Monoclinic Zn2Mn3O8 from first principles

The starting structure is Materials Project mp-1403705.

VASP relaxed the atoms and the lattice in PBE+U, with PBE PAW potentials (O, Mn_pv, Zn), a 520 eV cutoff, Gaussian smearing of 0.05 eV, U = 3.9 eV on Mn d and 5×5×5 k-points along the computed cell's own vectors. r2SCAN was run once at that geometry, with no U, from the same starting spins. The spins are collinear and spin–orbit coupling is left out, so no moment has an orbital part. An atom's moment is the part within a sphere round it, so the atoms' moments needn't add up to the cell's. In a test, such moments on V to Ni lay typically 0.2 to 0.4 μB from measured ordered moments. In a test, a search of spin orders like the one below ended with antiparallel spins for three in four known antiferromagnets, and with parallel ones for seven in eight ferromagnets.

Computing times, on virtual CPUs of a shared Intel Xeon server
Method | k-points | Work | Runs | Total CPU time
PBE+U (VASP) | 5×5×5 | 1 cell of 13 atoms, relaxed | 6 | 2.8 h
r2SCAN (VASP) | 5×5×5 | 1 cell of 13 atoms, fixed geometry | 1 | 23 min
A total includes any relaxation, mostly from another method's geometry, and further runs for band edges, spin states, other properties or references, whose cells and meshes can differ.

The PBE+U formation energy is against the pure elements, each relaxed by the same method but with no U on Mn. It includes the fitted corrections of Wang et al. (2021) that the Materials Project uses: −0.687 eV for each O and −1.668 eV for each Mn. In a test on known compounds, such values lay typically 0.05 eV per atom from measured enthalpies, and over 0.18 in one case of ten. It doesn't show whether the crystal is stable against other compounds.

The crystal is monoclinic (C2/m). Its 13-atom cell in fractional coordinates:
a, b, c = 5.715, 5.715, 5.011 Å; α, β, γ = 100.18°, 100.18°, 60.79°
O 0.6059 0.6059 0.4016
O 0.3941 0.3941 0.5984
O 0.0999 0.0999 0.369
O 0.9001 0.9001 0.631
O 0.6584 0.1106 0.1344
O 0.1106 0.6584 0.1344
O 0.8894 0.3416 0.8656
O 0.3416 0.8894 0.8656
Mn 0 0 0
Mn 0.2545 0.7455 0.5
Mn 0.7455 0.2545 0.5
Zn 0.2942 0.2942 0.9012
Zn 0.7058 0.7058 0.0988

Spin moments in μB, in the same order of atoms:
PBE+U: −0.04 −0.04 −0.10 −0.10 −0.08 −0.08 −0.08 −0.08 3.17 3.14 3.14 0.01 0.01
r2SCAN: 0.05 0.05 −0.01 −0.01 −0.02 −0.02 −0.02 −0.02 2.95 2.91 2.91 0.02 0.02

Net spin moment of the 13-atom cell: PBE+U gives 9.00 μB, r2SCAN gives 9.00 μB
Formation energy: PBE+U gives −1.829 eV/atom
Volume: PBE+U gives 10.76 Å³ per atom

In PBE+U the state given has parallel spins, and a gap at the computed k-points. Its spins started with sizes of 5 μB on Mn. The crystal was first relaxed from a start with parallel spins, and two other patterns of signs were then tried at that geometry. The first state is the one given. The nearest other had antiparallel spins that cancel, and lay 1 meV per atom of Mn above it. So small a difference leaves the true order open. The relaxation kept the symmetry of the atoms and their starting spins. Any distortions of under 0.02 Å were then averaged out.